Relaxed structures: Pb2ZrTiO6

In Pb2ZrTiO6, every Pb atom was replaced by Ca, Sr or Ba. Each began in the structure of Pb2ZrTiO6, and the atoms and the lattice relaxed within its symmetry.

Ca2ZrTiO6 (P4/mmm), held on the lattice of Pb2ZrTiO6, relaxed in PBE (VASP):
{"group": "P4/mmm", "cell": {"a": 4.101, "c": 8.115}, "sites": [["Ca", "2h", 0.5, 0.5, 0.2713], ["O", "2e", 0, 0.5, 0.5], ["O", "2f", 0, 0.5, 0], ["O", "2g", 0, 0, 0.2631], ["Ti", "1b", 0, 0, 0.5], ["Zr", "1a", 0, 0, 0]]}
